Relaxed structures: InGaAsBi

In InGaAsBi, one In atom in 7 was replaced by Zn or Pb. All runs used one cell of 28 atoms, in which the atoms and the lattice relaxed.

InGaAsBi (R3m), relaxed in r2SCAN+rVV10:
{"group": "R3m", "cell": {"a": 4.38, "c": 21.47}, "sites": [["As", "3a", 0, 0, 0.3792], ["Bi", "3a", 0, 0, 0.8712], ["Ga", "3a", 0, 0, 0.4932], ["In", "3a", 0, 0, 0.0063]]}

Zn substituting for In in InGaAsBi (R3m), 1 in 7, relaxed in r2SCAN:
{"group": "R3", "cell": {"a": 11.521, "c": 21.629}, "sites": [["As", "3a", 0, 0, 0.2358], ["As", "9b", 0.0445, 0.2256, 0.901], ["As", "9b", 0.1438, 0.7148, 0.2364], ["Bi", "3a", 0, 0, 0.7386], ["Bi", "9b", 0.0488, 0.2398, 0.3951], ["Bi", "9b", 0.1421, 0.7137, 0.7291], ["Ga", "3a", 0, 0, 0.3487], ["Ga", "9b", 0.0468, 0.2375, 0.0136], ["Ga", "9b", 0.148, 0.7118, 0.3495], ["In", "9b", 0.049, 0.2421, 0.5304], ["In", "9b", 0.1431, 0.7188, 0.8645], ["Zn", "3a", 0, 0, 0.8685]]}

Zn substituting for In in InGaAsBi (R3m), 1 in 7, relaxed in PBEsol:
{"group": "R3", "cell": {"a": 11.469, "c": 21.57}, "sites": [["As", "3a", 0, 0, 0.9072], ["As", "9b", 0.0481, 0.8103, 0.5733], ["As", "9b", 0.1527, 0.4418, 0.9088], ["Bi", "3a", 0, 0, 0.4035], ["Bi", "9b", 0.0467, 0.8086, 0.0802], ["Bi", "9b", 0.1424, 0.4266, 0.4142], ["Ga", "3a", 0, 0, 0.7941], ["Ga", "9b", 0.0447, 0.8148, 0.4601], ["Ga", "9b", 0.1423, 0.4291, 0.7961], ["In", "9b", 0.0524, 0.8099, 0.9451], ["In", "9b", 0.1401, 0.4246, 0.2792], ["Zn", "3a", 0, 0, 0.2746]]}

Zn substituting for In in InGaAsBi (R3m), 1 in 7, relaxed in r2SCAN+rVV10:
{"group": "R3", "cell": {"a": 11.457, "c": 21.539}, "sites": [["As", "3a", 0, 0, 0.0929], ["As", "9b", 0.0443, 0.2253, 0.758], ["As", "9b", 0.1438, 0.7148, 0.0935], ["Bi", "3a", 0, 0, 0.5962], ["Bi", "9b", 0.0489, 0.2399, 0.2524], ["Bi", "9b", 0.142, 0.7135, 0.5864], ["Ga", "3a", 0, 0, 0.2058], ["Ga", "9b", 0.0466, 0.2375, 0.8706], ["Ga", "9b", 0.1481, 0.7116, 0.2066], ["In", "9b", 0.0489, 0.2421, 0.3874], ["In", "9b", 0.1432, 0.7189, 0.7216], ["Zn", "3a", 0, 0, 0.7255]]}

Pb substituting for In in InGaAsBi (R3m), 1 in 7, relaxed in r2SCAN:
{"group": "R3", "cell": {"a": 11.728, "c": 21.641}, "sites": [["As", "3a", 0, 0, 0.2369], ["As", "9b", 0.0504, 0.2491, 0.9047], ["As", "9b", 0.1407, 0.7122, 0.2359], ["Bi", "3a", 0, 0, 0.7219], ["Bi", "9b", 0.0482, 0.2376, 0.3955], ["Bi", "9b", 0.1439, 0.7151, 0.7279], ["Ga", "3a", 0, 0, 0.3508], ["Ga", "9b", 0.0489, 0.2402, 0.0182], ["Ga", "9b", 0.1402, 0.7148, 0.3497], ["In", "9b", 0.045, 0.2352, 0.5307], ["In", "9b", 0.1435, 0.712, 0.8632], ["Pb", "3a", 0, 0, 0.8627]]}

Pb substituting for In in InGaAsBi (R3m), 1 in 7, relaxed in PBEsol:
{"group": "R3", "cell": {"a": 11.683, "c": 21.557}, "sites": [["As", "3a", 0, 0, 0.9061], ["As", "9b", 0.0458, 0.8077, 0.5737], ["As", "9b", 0.1353, 0.4184, 0.905], ["Bi", "3a", 0, 0, 0.4211], ["Bi", "9b", 0.0486, 0.8106, 0.0813], ["Bi", "9b", 0.1437, 0.4292, 0.414], ["Ga", "3a", 0, 0, 0.7919], ["Ga", "9b", 0.0483, 0.8067, 0.4597], ["Ga", "9b", 0.1425, 0.4269, 0.7912], ["In", "9b", 0.0453, 0.81, 0.9462], ["In", "9b", 0.1432, 0.4312, 0.2788], ["Pb", "3a", 0, 0, 0.2807]]}

Pb substituting for In in InGaAsBi (R3m), 1 in 7, relaxed in r2SCAN+rVV10:
{"group": "R3", "cell": {"a": 11.666, "c": 21.529}, "sites": [["As", "3a", 0, 0, 0.0939], ["As", "9b", 0.0505, 0.2491, 0.7618], ["As", "9b", 0.1406, 0.7121, 0.0931], ["Bi", "3a", 0, 0, 0.5792], ["Bi", "9b", 0.0481, 0.2375, 0.2528], ["Bi", "9b", 0.1439, 0.7152, 0.5851], ["Ga", "3a", 0, 0, 0.208], ["Ga", "9b", 0.049, 0.24, 0.8754], ["Ga", "9b", 0.1403, 0.715, 0.2069], ["In", "9b", 0.045, 0.2352, 0.3878], ["In", "9b", 0.1434, 0.7118, 0.7202], ["Pb", "3a", 0, 0, 0.7198]]}
